Relaxed structures: TiMo2Si2C5

In TiMo2Si2C5, every Ti atom was replaced by Hf or Ta. Each began in the structure of TiMo2Si2C5, and the atoms and the lattice relaxed within its symmetry.

TiMo2Si2C5 (P3m1), relaxed in vdW-DF3-opt2 (Quantum ESPRESSO):
{"group": "P3m1", "cell": {"a": 3.166, "c": 13.623}, "sites": [["C", "1a", 0, 0, 0.5544], ["C", "1a", 0, 0, 0.9481], ["C", "1b", "1/3", "2/3", 0.1309], ["C", "1b", "1/3", "2/3", 0.7647], ["C", "1c", "2/3", "1/3", 0.3414], ["Mo", "1a", 0, 0, 0.4082], ["Mo", "1c", "2/3", "1/3", 0.1967], ["Si", "1a", 0, 0, 0.8051], ["Si", "1b", "1/3", "2/3", 0.9899], ["Ti", "1b", "1/3", "2/3", 0.6105]]}

TiMo2Si2C5 (P3m1), relaxed in vdW-DF-cx (SIESTA):
{"group": "P3m1", "cell": {"a": 3.171, "c": 13.662}, "sites": [["C", "1a", 0, 0, 0.5546], ["C", "1a", 0, 0, 0.948], ["C", "1b", "1/3", "2/3", 0.1315], ["C", "1b", "1/3", "2/3", 0.7636], ["C", "1c", "2/3", "1/3", 0.3419], ["Mo", "1a", 0, 0, 0.4084], ["Mo", "1c", "2/3", "1/3", 0.197], ["Si", "1a", 0, 0, 0.8049], ["Si", "1b", "1/3", "2/3", 0.9901], ["Ti", "1b", "1/3", "2/3", 0.6101]]}

HfMo2Si2C5 (P3m1), relaxed in r2SCAN (our DFT code):
{"group": "P3m1", "cell": {"a": 3.21, "c": 13.825}, "sites": [["C", "1a", 0, 0, 0.5422], ["C", "1a", 0, 0, 0.953], ["C", "1b", "1/3", "2/3", 0.1322], ["C", "1b", "1/3", "2/3", 0.7729], ["C", "1c", "2/3", "1/3", 0.3374], ["Hf", "1b", "1/3", "2/3", 0.611], ["Mo", "1a", 0, 0, 0.3995], ["Mo", "1c", "2/3", "1/3", 0.1945], ["Si", "1a", 0, 0, 0.8133], ["Si", "1b", "1/3", "2/3", 0.994]]}

HfMo2Si2C5 (P3m1), relaxed in PBEsol (our DFT code):
{"group": "P3m1", "cell": {"a": 3.192, "c": 13.804}, "sites": [["C", "1a", 0, 0, 0.5414], ["C", "1a", 0, 0, 0.9529], ["C", "1b", "1/3", "2/3", 0.1323], ["C", "1b", "1/3", "2/3", 0.7729], ["C", "1c", "2/3", "1/3", 0.3374], ["Hf", "1b", "1/3", "2/3", 0.6118], ["Mo", "1a", 0, 0, 0.3996], ["Mo", "1c", "2/3", "1/3", 0.1948], ["Si", "1a", 0, 0, 0.8131], ["Si", "1b", "1/3", "2/3", 0.9938]]}

HfMo2Si2C5 (P3m1), relaxed in LDA (GPAW):
{"group": "P3m1", "cell": {"a": 3.171, "c": 13.712}, "sites": [["C", "1a", 0, 0, 0.5404], ["C", "1a", 0, 0, 0.9532], ["C", "1b", "1/3", "2/3", 0.1331], ["C", "1b", "1/3", "2/3", 0.7728], ["C", "1c", "2/3", "1/3", 0.3373], ["Hf", "1b", "1/3", "2/3", 0.6117], ["Mo", "1a", 0, 0, 0.3992], ["Mo", "1c", "2/3", "1/3", 0.1949], ["Si", "1a", 0, 0, 0.813], ["Si", "1b", "1/3", "2/3", 0.9943]]}

HfMo2Si2C5 (P3m1), relaxed in vdW-DF3-opt2 (Quantum ESPRESSO):
{"group": "P3m1", "cell": {"a": 3.205, "c": 13.873}, "sites": [["C", "1a", 0, 0, 0.5415], ["C", "1a", 0, 0, 0.9529], ["C", "1b", "1/3", "2/3", 0.1321], ["C", "1b", "1/3", "2/3", 0.7728], ["C", "1c", "2/3", "1/3", 0.3373], ["Hf", "1b", "1/3", "2/3", 0.6118], ["Mo", "1a", 0, 0, 0.3997], ["Mo", "1c", "2/3", "1/3", 0.1948], ["Si", "1a", 0, 0, 0.8131], ["Si", "1b", "1/3", "2/3", 0.994]]}

HfMo2Si2C5 (P3m1), relaxed in r2SCAN+SOC (our DFT code):
{"group": "P3m1", "cell": {"a": 3.209, "c": 13.821}, "sites": [["C", "1a", 0, 0, 0.5425], ["C", "1a", 0, 0, 0.9529], ["C", "1b", "1/3", "2/3", 0.1322], ["C", "1b", "1/3", "2/3", 0.7727], ["C", "1c", "2/3", "1/3", 0.3374], ["Hf", "1b", "1/3", "2/3", 0.611], ["Mo", "1a", 0, 0, 0.3996], ["Mo", "1c", "2/3", "1/3", 0.1945], ["Si", "1a", 0, 0, 0.8132], ["Si", "1b", "1/3", "2/3", 0.994]]}

HfMo2Si2C5 (P3m1), relaxed in HSE06 (our DFT code):
{"group": "P3m1", "cell": {"a": 3.199, "c": 13.781}, "sites": [["C", "1a", 0, 0, 0.5406], ["C", "1a", 0, 0, 0.9535], ["C", "1b", "1/3", "2/3", 0.1332], ["C", "1b", "1/3", "2/3", 0.7731], ["C", "1c", "2/3", "1/3", 0.3371], ["Hf", "1b", "1/3", "2/3", 0.6108], ["Mo", "1a", 0, 0, 0.3989], ["Mo", "1c", "2/3", "1/3", 0.1948], ["Si", "1a", 0, 0, 0.8138], ["Si", "1b", "1/3", "2/3", 0.9942]]}

HfMo2Si2C5 (P3m1), relaxed in vdW-DF-cx (SIESTA):
{"group": "P3m1", "cell": {"a": 3.211, "c": 13.91}, "sites": [["C", "1a", 0, 0, 0.5418], ["C", "1a", 0, 0, 0.9528], ["C", "1b", "1/3", "2/3", 0.1327], ["C", "1b", "1/3", "2/3", 0.7718], ["C", "1c", "2/3", "1/3", 0.3376], ["Hf", "1b", "1/3", "2/3", 0.6114], ["Mo", "1a", 0, 0, 0.3998], ["Mo", "1c", "2/3", "1/3", 0.1951], ["Si", "1a", 0, 0, 0.8128], ["Si", "1b", "1/3", "2/3", 0.9941]]}

TaMo2Si2C5 (P3m1), relaxed in r2SCAN (our DFT code):
{"group": "P3m1", "cell": {"a": 3.183, "c": 13.747}, "sites": [["C", "1a", 0, 0, 0.5492], ["C", "1a", 0, 0, 0.9504], ["C", "1b", "1/3", "2/3", 0.131], ["C", "1b", "1/3", "2/3", 0.7686], ["C", "1c", "2/3", "1/3", 0.3388], ["Mo", "1a", 0, 0, 0.4016], ["Mo", "1c", "2/3", "1/3", 0.1954], ["Si", "1a", 0, 0, 0.8107], ["Si", "1b", "1/3", "2/3", 0.993], ["Ta", "1b", "1/3", "2/3", 0.6113]]}

TaMo2Si2C5 (P3m1), relaxed in PBEsol (our DFT code):
{"group": "P3m1", "cell": {"a": 3.164, "c": 13.739}, "sites": [["C", "1a", 0, 0, 0.5482], ["C", "1a", 0, 0, 0.9504], ["C", "1b", "1/3", "2/3", 0.131], ["C", "1b", "1/3", "2/3", 0.7686], ["C", "1c", "2/3", "1/3", 0.3389], ["Mo", "1a", 0, 0, 0.4017], ["Mo", "1c", "2/3", "1/3", 0.1957], ["Si", "1a", 0, 0, 0.8105], ["Si", "1b", "1/3", "2/3", 0.9928], ["Ta", "1b", "1/3", "2/3", 0.6121]]}

TaMo2Si2C5 (P3m1), relaxed in LDA (GPAW):
{"group": "P3m1", "cell": {"a": 3.144, "c": 13.631}, "sites": [["C", "1a", 0, 0, 0.5479], ["C", "1a", 0, 0, 0.9505], ["C", "1b", "1/3", "2/3", 0.1319], ["C", "1b", "1/3", "2/3", 0.7681], ["C", "1c", "2/3", "1/3", 0.3391], ["Mo", "1a", 0, 0, 0.4014], ["Mo", "1c", "2/3", "1/3", 0.1959], ["Si", "1a", 0, 0, 0.8102], ["Si", "1b", "1/3", "2/3", 0.9932], ["Ta", "1b", "1/3", "2/3", 0.6117]]}

TaMo2Si2C5 (P3m1), relaxed in vdW-DF3-opt2 (Quantum ESPRESSO):
{"group": "P3m1", "cell": {"a": 3.177, "c": 13.812}, "sites": [["C", "1a", 0, 0, 0.5483], ["C", "1a", 0, 0, 0.9504], ["C", "1b", "1/3", "2/3", 0.1308], ["C", "1b", "1/3", "2/3", 0.7686], ["C", "1c", "2/3", "1/3", 0.3387], ["Mo", "1a", 0, 0, 0.4018], ["Mo", "1c", "2/3", "1/3", 0.1957], ["Si", "1a", 0, 0, 0.8106], ["Si", "1b", "1/3", "2/3", 0.9929], ["Ta", "1b", "1/3", "2/3", 0.6122]]}

TaMo2Si2C5 (P3m1), relaxed in r2SCAN+SOC (our DFT code):
{"group": "P3m1", "cell": {"a": 3.181, "c": 13.75}, "sites": [["C", "1a", 0, 0, 0.5493], ["C", "1a", 0, 0, 0.9504], ["C", "1b", "1/3", "2/3", 0.1309], ["C", "1b", "1/3", "2/3", 0.7685], ["C", "1c", "2/3", "1/3", 0.3388], ["Mo", "1a", 0, 0, 0.4017], ["Mo", "1c", "2/3", "1/3", 0.1954], ["Si", "1a", 0, 0, 0.8107], ["Si", "1b", "1/3", "2/3", 0.993], ["Ta", "1b", "1/3", "2/3", 0.6113]]}

TaMo2Si2C5 (P3m1), relaxed in HSE06 (our DFT code):
{"group": "P3m1", "cell": {"a": 3.172, "c": 13.674}, "sites": [["C", "1a", 0, 0, 0.5484], ["C", "1a", 0, 0, 0.9507], ["C", "1b", "1/3", "2/3", 0.1321], ["C", "1b", "1/3", "2/3", 0.7683], ["C", "1c", "2/3", "1/3", 0.3387], ["Mo", "1a", 0, 0, 0.4013], ["Mo", "1c", "2/3", "1/3", 0.196], ["Si", "1a", 0, 0, 0.8107], ["Si", "1b", "1/3", "2/3", 0.9933], ["Ta", "1b", "1/3", "2/3", 0.6106]]}

TaMo2Si2C5 (P3m1), relaxed in vdW-DF-cx (SIESTA):
{"group": "P3m1", "cell": {"a": 3.181, "c": 13.839}, "sites": [["C", "1a", 0, 0, 0.5488], ["C", "1a", 0, 0, 0.9501], ["C", "1b", "1/3", "2/3", 0.1314], ["C", "1b", "1/3", "2/3", 0.7673], ["C", "1c", "2/3", "1/3", 0.3392], ["Mo", "1a", 0, 0, 0.4023], ["Mo", "1c", "2/3", "1/3", 0.1961], ["Si", "1a", 0, 0, 0.8101], ["Si", "1b", "1/3", "2/3", 0.9929], ["Ta", "1b", "1/3", "2/3", 0.6118]]}

HfMo2Si2C5 (P3m1), held on the lattice of TiMo2Si2C5, relaxed in r2SCAN (our DFT code):
{"group": "P3m1", "cell": {"a": 3.168, "c": 13.585}, "sites": [["C", "1a", 0, 0, 0.543], ["C", "1a", 0, 0, 0.9528], ["C", "1b", "1/3", "2/3", 0.1311], ["C", "1b", "1/3", "2/3", 0.7737], ["C", "1c", "2/3", "1/3", 0.3372], ["Hf", "1b", "1/3", "2/3", 0.6124], ["Mo", "1a", 0, 0, 0.3998], ["Mo", "1c", "2/3", "1/3", 0.1938], ["Si", "1a", 0, 0, 0.8132], ["Si", "1b", "1/3", "2/3", 0.993]]}

HfMo2Si2C5 (P3m1), held on the lattice of TiMo2Si2C5, relaxed in PBEsol (our DFT code):
{"group": "P3m1", "cell": {"a": 3.152, "c": 13.553}, "sites": [["C", "1a", 0, 0, 0.5423], ["C", "1a", 0, 0, 0.9527], ["C", "1b", "1/3", "2/3", 0.1311], ["C", "1b", "1/3", "2/3", 0.7739], ["C", "1c", "2/3", "1/3", 0.3373], ["Hf", "1b", "1/3", "2/3", 0.6132], ["Mo", "1a", 0, 0, 0.3998], ["Mo", "1c", "2/3", "1/3", 0.194], ["Si", "1a", 0, 0, 0.813], ["Si", "1b", "1/3", "2/3", 0.9927]]}

HfMo2Si2C5 (P3m1), held on the lattice of TiMo2Si2C5, relaxed in LDA (GPAW):
{"group": "P3m1", "cell": {"a": 3.133, "c": 13.451}, "sites": [["C", "1a", 0, 0, 0.5412], ["C", "1a", 0, 0, 0.953], ["C", "1b", "1/3", "2/3", 0.132], ["C", "1b", "1/3", "2/3", 0.7738], ["C", "1c", "2/3", "1/3", 0.3372], ["Hf", "1b", "1/3", "2/3", 0.6131], ["Mo", "1a", 0, 0, 0.3993], ["Mo", "1c", "2/3", "1/3", 0.1941], ["Si", "1a", 0, 0, 0.8129], ["Si", "1b", "1/3", "2/3", 0.9932]]}

HfMo2Si2C5 (P3m1), held on the lattice of TiMo2Si2C5, relaxed in vdW-DF3-opt2 (Quantum ESPRESSO):
{"group": "P3m1", "cell": {"a": 3.166, "c": 13.623}, "sites": [["C", "1a", 0, 0, 0.5423], ["C", "1a", 0, 0, 0.9527], ["C", "1b", "1/3", "2/3", 0.131], ["C", "1b", "1/3", "2/3", 0.7738], ["C", "1c", "2/3", "1/3", 0.3372], ["Hf", "1b", "1/3", "2/3", 0.6132], ["Mo", "1a", 0, 0, 0.4], ["Mo", "1c", "2/3", "1/3", 0.194], ["Si", "1a", 0, 0, 0.813], ["Si", "1b", "1/3", "2/3", 0.9929]]}

HfMo2Si2C5 (P3m1), held on the lattice of TiMo2Si2C5, relaxed in r2SCAN+SOC (our DFT code):
{"group": "P3m1", "cell": {"a": 3.168, "c": 13.586}, "sites": [["C", "1a", 0, 0, 0.5433], ["C", "1a", 0, 0, 0.9527], ["C", "1b", "1/3", "2/3", 0.131], ["C", "1b", "1/3", "2/3", 0.7736], ["C", "1c", "2/3", "1/3", 0.3373], ["Hf", "1b", "1/3", "2/3", 0.6124], ["Mo", "1a", 0, 0, 0.3999], ["Mo", "1c", "2/3", "1/3", 0.1938], ["Si", "1a", 0, 0, 0.8131], ["Si", "1b", "1/3", "2/3", 0.9929]]}

HfMo2Si2C5 (P3m1), held on the lattice of TiMo2Si2C5, relaxed in HSE06 (our DFT code):
{"group": "P3m1", "cell": {"a": 3.156, "c": 13.512}, "sites": [["C", "1a", 0, 0, 0.5416], ["C", "1a", 0, 0, 0.9532], ["C", "1b", "1/3", "2/3", 0.1319], ["C", "1b", "1/3", "2/3", 0.7741], ["C", "1c", "2/3", "1/3", 0.337], ["Hf", "1b", "1/3", "2/3", 0.6123], ["Mo", "1a", 0, 0, 0.3992], ["Mo", "1c", "2/3", "1/3", 0.1939], ["Si", "1a", 0, 0, 0.8137], ["Si", "1b", "1/3", "2/3", 0.9931]]}

HfMo2Si2C5 (P3m1), held on the lattice of TiMo2Si2C5, relaxed in vdW-DF-cx (SIESTA):
{"group": "P3m1", "cell": {"a": 3.171, "c": 13.663}, "sites": [["C", "1a", 0, 0, 0.5426], ["C", "1a", 0, 0, 0.9526], ["C", "1b", "1/3", "2/3", 0.1315], ["C", "1b", "1/3", "2/3", 0.7729], ["C", "1c", "2/3", "1/3", 0.3374], ["Hf", "1b", "1/3", "2/3", 0.6129], ["Mo", "1a", 0, 0, 0.4], ["Mo", "1c", "2/3", "1/3", 0.1943], ["Si", "1a", 0, 0, 0.8128], ["Si", "1b", "1/3", "2/3", 0.993]]}
